Relaxed structures: NiPt

Shear strain was applied to NiPt between [0001] and [11-20]. The strain is the decrease of the right angle between them, in hundredths of a radian. Indices refer to the conventional cell of the ordered crystal (R-3m). On the cubic axes of the simpler crystal in which Ni and Pt aren't told apart, [0001] is of the type <111> and [11-20] is of the type <110>. Only the atoms relaxed in the strained cells.

NiPt (R-3m), +1.5% shear strain between [0001] and [11-20], spin-polarized, relaxed in PBE (GPAW):
{"group": "P-1", "cell": {"a": 2.714, "b": 2.714, "c": 4.512, "alpha": 89.6, "beta": 72.92, "gamma": 60.0}, "sites": [["Ni", "1a", 0, 0, 0], ["Pt", "1g", 0, 0.5, 0.5]]}

NiPt (R-3m), +3% shear strain between [0001] and [11-20], spin-polarized, relaxed in PBE (GPAW):
{"group": "P-1", "cell": {"a": 2.714, "b": 2.714, "c": 4.493, "alpha": 89.19, "beta": 73.27, "gamma": 60.01}, "sites": [["Ni", "1a", 0, 0, 0], ["Pt", "1g", 0, 0.5, 0.5]]}

NiPt (R-3m), +4.5% shear strain between [0001] and [11-20], spin-polarized, relaxed in PBE (GPAW):
{"group": "P-1", "cell": {"a": 2.714, "b": 2.714, "c": 4.475, "alpha": 88.78, "beta": 73.62, "gamma": 60.01}, "sites": [["Ni", "1a", 0, 0, 0], ["Pt", "1g", 0, 0.5, 0.5]]}
